Orthorhombic Sn3PtO8 from first principles

This crystal was derived from PtO2 (Pnnm) by replacing 75% of the Pt by Sn in an ordered pattern.

r2SCAN: meta-GGA DFT (VASP), gave the structure
HSE06: hybrid DFT (VASP), at the r2SCAN geometry

Computing times, on virtual CPUs of a shared Intel Xeon server
Method | k-points | One run
r2SCAN (VASP) | 6×6×6 | 3.3 min on 2 CPUs
mBJ (VASP) | 6×6×6 | 7 min on 1 CPU
MVS (VASP) | 6×6×6 | 3.7 min on 2 CPUs
HSE06 (VASP) | 3×3×3 | 5.2 min on 12 CPUs
One run is the wall time to compute the 12-atom cell from scratch, at fixed geometry with those k-points, plus any analysis of its bands, orbitals and charges, which differs between methods.

Spin-orbit coupling is left out of the properties listed below, though the crystal holds Pt. The thermal expansion is from quasi-harmonic theory to first order, for the perfect crystal. Against 74 measured crystals, r2SCAN's mean coefficient was typically 10% off, and one time in ten 30% or more. PBEsol's was no worse, at 9% and 21%. The phonons were computed in supercells, with k-meshes of their own.

The crystal is orthorhombic (Immm). Its primitive cell in POSCAR format:
Sn3PtO8
1.0
0.0093 4.7083 3.2103
-0.0093 -4.7083 3.2103
4.7083 0.0094 -3.2103
O Sn Pt
8 3 1
Direct
0.3055 0.996 0.3094
0.8134 0.504 0.3094
0.6866 0.996 0.6906
0.1945 0.504 0.6906
0.75 0.5555 0.8055
0.25 0.055 0.805
0.75 0.9445 0.1945
0.25 0.445 0.195
0.997 0.997 0
0.503 0.503 0
0.75 0.25 0.5
0.25 0.75 0.5

At 0 K, r2SCAN finds no imaginary vibration at the zone centre, though the machine-learned potential PET-OMAD-S finds it unstable, with imaginary vibration at the zone centre (down to 26i cm⁻¹). Its r2SCAN energy of mixing from PtO2 and SnO2 in the Pnnm structure is +15 meV/atom.

Band gap (eV): r2SCAN gives 0.90, HSE06 gives 2.23
Formation energy (eV/atom): r2SCAN gives −1.571
Volume per atom (Å³): r2SCAN gives 11.86
Mean linear thermal expansion coefficient at 300 K (10⁻⁶/K): r2SCAN gives 2.98

In r2SCAN the gap is direct in this ordered cell; the valence edge is mainly O p and Pt d. Local-orbital WC in the program SIESTA disagrees on the band gap, giving 0.13 eV.